Relaxed structures: TiSi3O8

In TiSi3O8, a fraction x of the Si atoms was replaced by Sn. Every composition used one cell of 12 atoms with 3 of these sites, and the atoms and the lattice relaxed.

TiSnSi2O8 (P3m1), unstable to distortion according to a learned potential, relaxed in PBEsol:
{"group": "P3m1", "cell": {"a": 5.665, "c": 9.253}, "sites": [["O", "1a", 0, 0, 0.7365], ["O", "1c", "2/3", "1/3", 0.2533], ["O", "3d", 0.3515, 0.1757, 0.4843], ["O", "3d", 0.3586, 0.1793, 0.0209], ["Si", "1c", "2/3", "1/3", 0.079], ["Si", "1c", "2/3", "1/3", 0.4273], ["Sn", "1a", 0, 0, 0.9446], ["Ti", "1a", 0, 0, 0.5435]]}
